Relaxed structures: AuCu2Sn3

One point defect at a time was put into AuCu2Sn3: Cu vacancy (site 1 of 3); Cu-on-Sn antisite (next to 2 Au and 4 Cu); N interstitial. The perfect cell has 24 atoms. Its lattice was held, and the atoms relaxed.

AuCu2Sn3 (P-1), relaxed in PBEsol:
{"group": "P-1", "cell": {"a": 4.192, "b": 5.177, "c": 11.084, "alpha": 90.16, "beta": 100.9, "gamma": 90.0}, "sites": [["Au", "2i", 0.1662, 0, 0.3322], ["Cu", "1d", 0.5, 0, 0], ["Cu", "1e", 0.5, 0.5, 0], ["Cu", "2i", 0.164, 0.5002, 0.328], ["Sn", "2i", 0.0508, 0.7477, 0.1026], ["Sn", "2i", 0.2781, 0.2764, 0.5554], ["Sn", "2i", 0.3923, 0.7337, 0.7857]]}

A neutral Cu vacancy (site 1 of 3) in AuCu2Sn3 (P-1), 24-atom cell, relaxed in PBEsol:
23
Lattice="0.0071 4.1921 5.1771 -0.0071 4.1921 -5.1771 -10.884 -2.0961 -0.0153" pbc="T T T"
Sn -9.754 2.105 -3.874
Cu -7.27 2.118 -2.609
Cu -0.031 2.113 -2.582
Cu -0.056 6.269 -2.581
Sn -4.791 6.228 -1.47
Sn -8.54 0.007 -1.41
Sn -4.786 2.157 -1.447
Sn -8.569 4.187 -1.396
Sn -1.136 4.19 -1.267
Au -3.587 4.202 -0.056
Cu -10.88 -0.011 -0.009
Au -3.63 -0.011 0.038
Au -7.275 2.078 -0.017
Cu -10.879 4.199 0.001
Au -7.26 6.31 -0.024
Sn -9.798 2.084 1.294
Sn -5.972 0.007 1.419
Sn -2.398 2.057 1.386
Sn -6.038 4.187 1.395
Sn -2.384 6.326 1.4
Cu -7.297 2.076 2.567
Cu -3.583 4.196 2.586
Sn -1.128 4.194 3.883

A neutral Cu-on-Sn antisite (next to 2 Au and 4 Cu) in AuCu2Sn3 (P-1), 24-atom cell, relaxed in PBEsol:
24
Lattice="0.0071 4.1921 5.1771 -0.0071 4.1921 -5.1771 -10.884 -2.0961 -0.0153" pbc="T T T"
Sn -9.834 2.035 -3.916
Sn -6.03 4.171 -3.774
Cu -7.335 2.091 -2.61
Cu -10.885 4.178 -2.615
Cu -3.552 4.185 -2.575
Sn -8.579 0.014 -1.414
Sn -4.747 2.113 -1.426
Sn -1.144 4.144 -1.369
Sn -8.582 4.181 -1.375
Sn -4.82 6.303 -1.409
Au -3.553 -0.097 0.048
Cu -10.875 -0.006 -0.028
Au -7.201 2.118 -0.026
Cu -0.154 6.245 0.011
Au -7.306 6.278 -0.021
Au -3.524 4.334 0.052
Sn -9.763 2.11 1.26
Sn -2.337 2.108 1.342
Sn -5.984 4.227 1.414
Cu -2.384 6.325 1.494
Cu -7.29 2.114 2.564
Cu -3.51 4.245 2.604
Cu -0.101 6.246 2.551
Sn -1.126 4.182 3.856

A neutral N interstitial in AuCu2Sn3 (P-1), 24-atom cell, relaxed in PBEsol:
25
Lattice="0.0071 4.1921 5.1771 -0.0071 4.1921 -5.1771 -10.884 -2.0961 -0.0153" pbc="T T T"
Sn -9.748 2.176 -3.878
Sn -5.879 4.026 -3.851
Cu -7.281 2.099 -2.65
Cu -0.069 2.256 -2.57
Cu -3.426 4.168 -2.645
Sn -4.721 2.061 -1.541
Sn -4.759 6.241 -1.452
Sn -8.521 4.055 -1.341
Sn -1.065 4.353 -1.326
Sn -8.64 -0.016 -1.081
Au -3.496 -0.021 -0.074
Au -7.053 1.908 -0.118
Au -3.589 4.142 -0.064
Cu -10.869 4.33 -0.052
Cu -0.075 2.166 -0.011
Au -7.216 6.177 -0.037
Sn -9.684 2.318 1.235
Sn -2.317 6.214 1.306
Sn -2.309 2.098 1.352
Sn -6.127 4.057 1.395
N -8.085 3.382 2.263
Cu -10.789 0.163 2.499
Cu -7.115 1.715 2.539
Cu -3.594 4.129 2.514
Sn -1.063 4.276 3.778
